Relaxed structures: AgInS2

Films of AgInS2 with (11-20) faces were cut to different thicknesses. Each has the bulk's composition, and bare surfaces. The in-plane lattice was held at the bulk's, and all atoms relaxed.

The (11-20) surface of AgInS2 (P3m1), 4.1 Å film, relaxed in PBEsol (VASP):
8
Lattice="6.6606 0 0 0 7.0824 0 0 0 15.0446" pbc="T T F"
S 4.152 3.577 6.03
S 1.007 5.935 6.787
In 6.281 3.966 7.036
Ag 3.547 5.409 7.454
Ag 3.547 1.868 7.591
In 6.281 0.425 8.009
S 1.007 2.393 8.258
S 4.152 0.036 9.015

The (11-20) surface of AgInS2 (P3m1), 6.1 Å film, relaxed in PBEsol (VASP):
12
Lattice="6.6606 0 0 0 7.0824 0 0 0 17.0892" pbc="T T F"
S 4.151 3.213 6.139
S 0.989 5.964 6.584
In 6.248 4.02 6.83
Ag 3.454 5.333 7.112
S 4.191 0.107 8.545
In 6.639 0.11 8.545
S 0.854 2.537 8.545
Ag 3.591 2.679 8.545
Ag 3.454 5.333 9.977
In 6.248 4.02 10.259
S 0.989 5.964 10.505
S 4.151 3.213 10.95

The (11-20) surface of AgInS2 (P3m1), 8.2 Å film, relaxed in PBEsol (VASP):
16
Lattice="6.6606 0 0 0 7.0824 0 0 0 19.1338" pbc="T T F"
S 4.13 3.303 5.979
S 1.026 5.863 6.746
In 6.159 3.984 6.95
Ag 3.511 5.273 7.275
Ag 3.526 2.544 8.299
In 6.593 0.098 8.512
S 0.869 2.477 8.495
S 4.159 0.066 8.64
S 4.159 3.607 10.494
In 6.593 3.639 10.622
S 0.869 6.018 10.638
Ag 3.526 6.085 10.835
Ag 3.511 1.732 11.859
In 6.159 0.443 12.184
S 1.026 2.322 12.388
S 4.13 6.844 13.155
